Relaxed structures: Cs4AuBr3

In Cs4AuBr3, a fraction x of the Cs atoms was replaced by Rb. Every composition used one cell of 8 atoms with 4 of these sites, and the atoms and the lattice relaxed.

Cs4AuBr3 (Cmmm), relaxed in r2SCAN (our DFT code):
{"group": "Cmmm", "cell": {"a": 10.35, "b": 14.616, "c": 5.162}, "sites": [["Au", "2c", 0, 0.5, 0.5], ["Br", "2d", 0, 0, 0.5], ["Br", "4e", 0.25, 0.25, 0], ["Cs", "4g", 0.2498, 0, 0], ["Cs", "4j", 0, 0.2502, 0.5]]}

Cs4AuBr3 (Cmmm), relaxed in BEEF-vdW (VASP):
{"group": "Cmmm", "cell": {"a": 10.611, "b": 14.998, "c": 5.302}, "sites": [["Au", "2c", 0, 0.5, 0.5], ["Br", "2d", 0, 0, 0.5], ["Br", "4e", 0.25, 0.25, 0], ["Cs", "4g", 0.2469, 0, 0], ["Cs", "4j", 0, 0.2487, 0.5]]}

Cs4AuBr3 (Cmmm), relaxed in r2SCAN+D4 (our DFT code):
{"group": "Cmmm", "cell": {"a": 10.3, "b": 14.544, "c": 5.136}, "sites": [["Au", "2c", 0, 0.5, 0.5], ["Br", "2d", 0, 0, 0.5], ["Br", "4e", 0.25, 0.25, 0], ["Cs", "4g", 0.25, 0.5, 0], ["Cs", "4j", 0, 0.2503, 0.5]]}

Cs3RbAuBr3 (Amm2), relaxed in PBEsol (our DFT code):
{"group": "Amm2", "cell": {"a": 5.022, "b": 14.167, "c": 10.078}, "sites": [["Au", "2b", 0.5, 0, 0.4945], ["Br", "2b", 0.5, 0, 0.0078], ["Br", "4d", 0, 0.2449, 0.2505], ["Cs", "2a", 0, 0, 0.7496], ["Cs", "4e", 0.5, 0.2487, 0.5005], ["Rb", "2a", 0, 0, 0.2461]]}

Cs3RbAuBr3 (Amm2), relaxed in BEEF-vdW (VASP):
{"group": "Amm2", "cell": {"a": 5.24, "b": 14.81, "c": 10.501}, "sites": [["Au", "2b", 0.5, 0, 0.4927], ["Br", "2b", 0.5, 0, 0.0091], ["Br", "4d", 0, 0.245, 0.25], ["Cs", "2a", 0, 0, 0.7534], ["Cs", "4e", 0.5, 0.2491, 0.0001], ["Rb", "2a", 0, 0, 0.2447]]}

Cs3RbAuBr3 (Amm2), relaxed in r2SCAN+D4 (our DFT code):
{"group": "Amm2", "cell": {"a": 5.077, "b": 14.342, "c": 10.2}, "sites": [["Au", "2b", 0.5, 0, 0.4925], ["Br", "2b", 0.5, 0, 0.0095], ["Br", "4d", 0, 0.2443, 0.2503], ["Cs", "2a", 0, 0, 0.7503], ["Cs", "4e", 0.5, 0.2491, 0.5003], ["Rb", "2a", 0, 0, 0.2466]]}

Cs2Rb2AuBr3 (Cmmm), relaxed in PBEsol (our DFT code):
{"group": "Cmmm", "cell": {"a": 9.927, "b": 14.121, "c": 4.95}, "sites": [["Au", "2c", 0, 0.5, 0.5], ["Br", "2d", 0, 0, 0.5], ["Br", "4e", 0.25, 0.25, 0], ["Cs", "4g", 0.2477, 0.5, 0], ["Rb", "4j", 0, 0.2478, 0.5]]}

Cs2Rb2AuBr3 (Cmmm), relaxed in BEEF-vdW (VASP):
{"group": "Cmmm", "cell": {"a": 10.355, "b": 14.681, "c": 5.174}, "sites": [["Au", "2c", 0, 0.5, 0.5], ["Br", "2d", 0, 0, 0.5], ["Br", "4e", 0.25, 0.25, 0], ["Cs", "4g", 0.2483, 0, 0], ["Rb", "4j", 0, 0.2471, 0.5]]}

Cs2Rb2AuBr3 (Cmmm), relaxed in r2SCAN+D4 (our DFT code):
{"group": "Cmmm", "cell": {"a": 10.038, "b": 14.262, "c": 5.005}, "sites": [["Au", "2c", 0, 0.5, 0.5], ["Br", "2d", 0, 0, 0.5], ["Br", "4e", 0.25, 0.25, 0], ["Cs", "4g", 0.2482, 0.5, 0], ["Rb", "4j", 0, 0.2479, 0.5]]}

CsRb3AuBr3 (Amm2), relaxed in PBEsol (our DFT code):
{"group": "Amm2", "cell": {"a": 4.89, "b": 13.904, "c": 9.816}, "sites": [["Au", "2b", 0.5, 0, 0.5067], ["Br", "2b", 0.5, 0, 0.9921], ["Br", "4d", 0, 0.2452, 0.749], ["Cs", "2a", 0, 0, 0.2525], ["Rb", "2a", 0, 0, 0.7524], ["Rb", "4e", 0.5, 0.2485, 0.9992]]}

CsRb3AuBr3 (Amm2), relaxed in BEEF-vdW (VASP):
{"group": "Amm2", "cell": {"a": 5.102, "b": 14.469, "c": 10.229}, "sites": [["Au", "2b", 0.5, 0, 0.5076], ["Br", "2b", 0.5, 0, 0.9909], ["Br", "4d", 0, 0.2454, 0.7499], ["Cs", "2a", 0, 0, 0.248], ["Rb", "2a", 0, 0, 0.7542], ["Rb", "4e", 0.5, 0.2476, 0.9997]]}

CsRb3AuBr3 (Amm2), relaxed in r2SCAN+D4 (our DFT code):
{"group": "Amm2", "cell": {"a": 4.932, "b": 14.024, "c": 9.91}, "sites": [["Au", "2b", 0.5, 0, 0.5087], ["Br", "2b", 0.5, 0, 0.9907], ["Br", "4d", 0, 0.2447, 0.749], ["Cs", "2a", 0, 0, 0.252], ["Rb", "2a", 0, 0, 0.7521], ["Rb", "4e", 0.5, 0.2486, 0.9992]]}

Rb4AuBr3 (Cmmm), relaxed in BEEF-vdW (VASP):
{"group": "Cmmm", "cell": {"a": 10.102, "b": 14.274, "c": 5.041}, "sites": [["Au", "2c", 0, 0.5, 0.5], ["Br", "2d", 0, 0, 0.5], ["Br", "4e", 0.25, 0.25, 0], ["Rb", "4g", 0.2456, 0, 0], ["Rb", "4j", 0, 0.248, 0.5]]}

Rb4AuBr3 (Cmmm), relaxed in r2SCAN+D4 (our DFT code):
{"group": "Cmmm", "cell": {"a": 9.785, "b": 13.811, "c": 4.873}, "sites": [["Au", "2c", 0, 0.5, 0.5], ["Br", "2d", 0, 0, 0.5], ["Br", "4e", 0.25, 0.25, 0], ["Rb", "4g", 0.248, 0, 0], ["Rb", "4j", 0, 0.2493, 0.5]]}
